Relaxed structures: CaSiO3

A uniaxial stress strained CaSiO3 along [001]. Positive strain is tensile. The atoms and the rest of the lattice relaxed, so that the only stress is the imposed one.

CaSiO3 (Pm-3m), -1% uniaxial strain along [001], relaxed in r2SCAN (our DFT code):
{"group": "P4/mmm", "cell": {"a": 3.582, "c": 3.535}, "sites": [["Ca", "1a", 0, 0, 0], ["O", "1c", 0.5, 0.5, 0], ["O", "2e", 0, 0.5, 0.5], ["Si", "1d", 0.5, 0.5, 0.5]]}

CaSiO3 (Pm-3m), -1% uniaxial strain along [001], relaxed in PBEsol (VASP):
{"group": "P4/mmm", "cell": {"a": 3.586, "c": 3.539}, "sites": [["Ca", "1a", 0, 0, 0], ["O", "1c", 0.5, 0.5, 0], ["O", "2e", 0, 0.5, 0.5], ["Si", "1d", 0.5, 0.5, 0.5]]}

CaSiO3 (Pm-3m), -1% uniaxial strain along [001], relaxed in LDA (our DFT code):
{"group": "P4/mmm", "cell": {"a": 3.546, "c": 3.5}, "sites": [["Ca", "1a", 0, 0, 0], ["O", "1c", 0.5, 0.5, 0], ["O", "2e", 0, 0.5, 0.5], ["Si", "1d", 0.5, 0.5, 0.5]]}

CaSiO3 (Pm-3m), -1% uniaxial strain along [001], relaxed in HSE06 (our DFT code):
{"group": "P4/mmm", "cell": {"a": 3.578, "c": 3.532}, "sites": [["Ca", "1a", 0, 0, 0], ["O", "1c", 0.5, 0.5, 0], ["O", "2e", 0, 0.5, 0.5], ["Si", "1d", 0.5, 0.5, 0.5]]}

CaSiO3 (Pm-3m), +1% uniaxial strain along [001], relaxed in r2SCAN (our DFT code):
{"group": "P4/mmm", "cell": {"a": 3.56, "c": 3.607}, "sites": [["Ca", "1a", 0, 0, 0], ["O", "1c", 0.5, 0.5, 0], ["O", "2e", 0, 0.5, 0.5], ["Si", "1d", 0.5, 0.5, 0.5]]}

CaSiO3 (Pm-3m), +1% uniaxial strain along [001], relaxed in PBEsol (VASP):
{"group": "P4/mmm", "cell": {"a": 3.564, "c": 3.61}, "sites": [["Ca", "1a", 0, 0, 0], ["O", "1c", 0.5, 0.5, 0], ["O", "2e", 0, 0.5, 0.5], ["Si", "1d", 0.5, 0.5, 0.5]]}

CaSiO3 (Pm-3m), +1% uniaxial strain along [001], relaxed in LDA (our DFT code):
{"group": "P4/mmm", "cell": {"a": 3.526, "c": 3.571}, "sites": [["Ca", "1a", 0, 0, 0], ["O", "1c", 0.5, 0.5, 0], ["O", "2e", 0, 0.5, 0.5], ["Si", "1d", 0.5, 0.5, 0.5]]}

CaSiO3 (Pm-3m), +1% uniaxial strain along [001], relaxed in HSE06 (our DFT code):
{"group": "P4/mmm", "cell": {"a": 3.557, "c": 3.603}, "sites": [["Ca", "1a", 0, 0, 0], ["O", "1c", 0.5, 0.5, 0], ["O", "2e", 0, 0.5, 0.5], ["Si", "1d", 0.5, 0.5, 0.5]]}

CaSiO3 (Pm-3m), +2% uniaxial strain along [001], relaxed in r2SCAN (our DFT code):
{"group": "P4/mmm", "cell": {"a": 3.55, "c": 3.642}, "sites": [["Ca", "1a", 0, 0, 0], ["O", "1c", 0.5, 0.5, 0], ["O", "2e", 0, 0.5, 0.5], ["Si", "1d", 0.5, 0.5, 0.5]]}

CaSiO3 (Pm-3m), +2% uniaxial strain along [001], relaxed in PBEsol (VASP):
{"group": "P4/mmm", "cell": {"a": 3.555, "c": 3.646}, "sites": [["Ca", "1a", 0, 0, 0], ["O", "1c", 0.5, 0.5, 0], ["O", "2e", 0, 0.5, 0.5], ["Si", "1d", 0.5, 0.5, 0.5]]}

CaSiO3 (Pm-3m), +2% uniaxial strain along [001], relaxed in LDA (our DFT code):
{"group": "P4/mmm", "cell": {"a": 3.516, "c": 3.606}, "sites": [["Ca", "1a", 0, 0, 0], ["O", "1c", 0.5, 0.5, 0], ["O", "2e", 0, 0.5, 0.5], ["Si", "1d", 0.5, 0.5, 0.5]]}

CaSiO3 (Pm-3m), +2% uniaxial strain along [001], relaxed in HSE06 (our DFT code):
{"group": "P4/mmm", "cell": {"a": 3.547, "c": 3.639}, "sites": [["Ca", "1a", 0, 0, 0], ["O", "1c", 0.5, 0.5, 0], ["O", "2e", 0, 0.5, 0.5], ["Si", "1d", 0.5, 0.5, 0.5]]}

CaSiO3 (Pm-3m), +2% uniaxial strain along [001], other dimensions held, relaxed in r2SCAN (our DFT code):
{"group": "P4/mmm", "cell": {"a": 3.571, "c": 3.642}, "sites": [["Ca", "1a", 0, 0, 0], ["O", "1c", 0.5, 0.5, 0], ["O", "2e", 0, 0.5, 0.5], ["Si", "1d", 0.5, 0.5, 0.5]]}

CaSiO3 (Pm-3m), +2% uniaxial strain along [001], other dimensions held, relaxed in PBEsol (VASP):
{"group": "P4/mmm", "cell": {"a": 3.575, "c": 3.646}, "sites": [["Ca", "1a", 0, 0, 0], ["O", "1c", 0.5, 0.5, 0], ["O", "2e", 0, 0.5, 0.5], ["Si", "1d", 0.5, 0.5, 0.5]]}

CaSiO3 (Pm-3m), +2% uniaxial strain along [001], other dimensions held, relaxed in LDA (our DFT code):
{"group": "P4/mmm", "cell": {"a": 3.536, "c": 3.606}, "sites": [["Ca", "1a", 0, 0, 0], ["O", "1c", 0.5, 0.5, 0], ["O", "2e", 0, 0.5, 0.5], ["Si", "1d", 0.5, 0.5, 0.5]]}

CaSiO3 (Pm-3m), +2% uniaxial strain along [001], other dimensions held, relaxed in HSE06 (our DFT code):
{"group": "P4/mmm", "cell": {"a": 3.567, "c": 3.639}, "sites": [["Ca", "1a", 0, 0, 0], ["O", "1c", 0.5, 0.5, 0], ["O", "2e", 0, 0.5, 0.5], ["Si", "1d", 0.5, 0.5, 0.5]]}
